Relaxed structures: Pd5CuSe8

One point defect at a time was put into Pd5CuSe8: Se vacancy (next to 1 Cu and 3 Pd); Pd vacancy (4-fold site); C interstitial. The perfect cell has 28 atoms. Its lattice was held, and the atoms relaxed.

A neutral Se vacancy (next to 1 Cu and 3 Pd) in Pd5CuSe8 (I-4m2), 28-atom cell, relaxed in r2SCAN:
27
Lattice="5.2521 -5.2521 0 -5.2521 -5.2521 0 0 0 -10.5043" pbc="T T T"
Cu 0.441 -0.441 -10.107
Se -1.201 -6.474 -9.385
Se 1.222 -4.051 -9.385
Pd 1.304 -6.556 -9.217
Pd -1.302 -3.95 -9.211
Se -3.825 -3.866 -9.076
Se -1.386 -1.427 -9.076
Pd 2.569 -2.569 -7.93
Se 1.366 -6.619 -6.657
Se 4.009 -4.009 -6.572
Se -1.408 -3.844 -6.628
Pd 1.278 -9.165 -6.548
Pd 3.913 -6.53 -6.548
Se 1.172 -1.172 -6.443
Cu -0.008 -5.244 -5.239
Se 1.12 -9.269 -4.027
Se 4.017 -6.372 -4.027
Pd 3.88 -3.88 -3.969
Pd 1.3 -1.3 -3.929
Se -1.405 -6.655 -3.845
Se 1.403 -3.847 -3.845
Pd 2.604 -7.856 -2.669
Pd -1.303 -6.53 -1.375
Pd 1.278 -3.949 -1.375
Se 1.489 -1.489 -1.391
Se 1.188 -6.44 -1.236
Se -1.313 -3.939 -1.209

A neutral Se vacancy (next to 1 Cu and 3 Pd) in Pd5CuSe8 (I-4m2), 28-atom cell, relaxed in PBEsol:
27
Lattice="5.2065 -5.2064 0 -5.2065 -5.2064 0 0 0 -10.4128" pbc="T T T"
Cu 0.507 -0.506 -9.949
Se -1.183 -6.429 -9.319
Se 1.223 -4.023 -9.319
Pd 1.302 -6.509 -9.14
Pd -1.279 -3.927 -9.127
Se -3.774 -3.837 -8.98
Se -1.37 -1.432 -8.98
Pd 2.523 -2.523 -7.873
Se 1.345 -6.551 -6.607
Se -1.409 -3.798 -6.576
Pd 1.257 -9.067 -6.482
Pd 3.861 -6.463 -6.482
Se 3.954 -3.954 -6.497
Se 1.143 -1.143 -6.386
Cu -0.022 -5.185 -5.204
Se 1.093 -9.178 -3.983
Se 3.971 -6.3 -3.983
Pd 3.824 -3.824 -3.932
Pd 1.277 -1.277 -3.895
Se -1.408 -6.577 -3.829
Se 1.37 -3.799 -3.829
Pd 2.597 -7.804 -2.646
Pd -1.284 -6.491 -1.384
Pd 1.285 -3.922 -1.384
Se 1.486 -1.486 -1.381
Se 1.189 -6.396 -1.233
Se -1.269 -3.937 -1.204

A neutral Pd vacancy (4-fold site) in Pd5CuSe8 (I-4m2), 28-atom cell, relaxed in r2SCAN:
{"group": "P-4m2", "cell": {"a": 7.428, "c": 10.504}, "sites": [["Cu", "2g", 0, 0.5, 0.2484], ["Pd", "1b", 0.5, 0.5, 0], ["Pd", "4j", 0, 0.2519, 0.8748], ["Pd", "4k", 0.2473, 0.5, 0.6268], ["Se", "4j", 0, 0.2344, 0.1164], ["Se", "4j", 0, 0.2704, 0.636], ["Se", "4k", 0.2294, 0.5, 0.8653], ["Se", "4k", 0.2672, 0.5, 0.3829]]}

A neutral Pd vacancy (4-fold site) in Pd5CuSe8 (I-4m2), 28-atom cell, relaxed in PBEsol:
{"group": "P-4m2", "cell": {"a": 7.363, "c": 10.413}, "sites": [["Cu", "2g", 0, 0.5, 0.2485], ["Pd", "1b", 0.5, 0.5, 0], ["Pd", "4j", 0, 0.2517, 0.8749], ["Pd", "4k", 0.2477, 0.5, 0.6266], ["Se", "4j", 0, 0.2338, 0.1161], ["Se", "4j", 0, 0.2698, 0.6355], ["Se", "4k", 0.229, 0.5, 0.8651], ["Se", "4k", 0.2677, 0.5, 0.3831]]}

A neutral C interstitial in Pd5CuSe8 (I-4m2), 28-atom cell, relaxed in r2SCAN:
29
Lattice="5.2521 -5.2521 0 -5.2521 -5.2521 0 0 0 -10.5043" pbc="T T T"
Cu -0.035 -0.035 -10.428
Se -1.271 -6.523 -9.257
Se 1.118 -4.134 -9.261
Pd 1.253 -6.647 -9.194
Pd -1.395 -3.999 -9.194
Se -1.445 -1.445 -9.093
Se -3.917 -3.917 -9.022
Pd 2.552 -2.7 -7.819
Se 1.47 -6.58 -6.687
Se -1.328 -3.782 -6.687
Pd -3.936 -3.936 -6.469
Pd -1.285 -1.285 -6.543
Se -1.216 -9.267 -6.321
Se -4.015 -6.468 -6.321
Cu 1.046 -4.206 -6.288
Se -0.765 -6.017 -4.515
Se -1.22 -1.22 -4.026
Se -4.075 -4.075 -3.938
Se 1.392 -3.86 -3.889
Pd 3.868 -3.882 -3.77
Pd 1.37 -1.384 -3.77
C -1.767 -7.019 -3.443
Pd -2.626 -2.626 -2.598
Pd -1.503 -6.755 -1.345
Pd 1.166 -4.086 -1.283
Se 3.715 -4.013 -1.287
Se 1.239 -1.537 -1.287
Se 1.054 -6.598 -1.218
Se -1.346 -4.198 -1.218

A neutral C interstitial in Pd5CuSe8 (I-4m2), 28-atom cell, relaxed in PBEsol:
29
Lattice="5.2065 -5.2065 0 -5.2065 -5.2065 0 0 0 -10.4128" pbc="T T T"
Cu -0.049 -0.049 -10.323
Se -1.265 -6.471 -9.212
Se 1.102 -4.105 -9.168
Pd 1.236 -6.6 -9.112
Pd -1.394 -3.971 -9.112
Se -1.447 -1.447 -8.988
Se -3.89 -3.89 -8.935
Pd 2.543 -2.663 -7.765
Se 1.445 -6.525 -6.617
Se -1.318 -3.761 -6.617
Pd -1.274 -1.274 -6.474
Pd -3.897 -3.897 -6.412
Se -1.208 -9.183 -6.259
Se -3.977 -6.414 -6.259
Cu 1.059 -4.147 -6.251
Se -0.736 -5.942 -4.51
Se -1.184 -1.184 -3.975
Se -4.037 -4.036 -3.905
Se 1.372 -3.834 -3.858
Pd -1.365 -9.042 -3.733
Pd -3.836 -6.571 -3.733
C -1.755 -6.961 -3.429
Pd -2.595 -2.595 -2.581
Pd -1.493 -6.699 -1.352
Pd 1.154 -4.053 -1.272
Se 3.672 -3.986 -1.268
Se 1.22 -1.534 -1.268
Se 1.043 -6.543 -1.211
Se -1.337 -4.164 -1.211
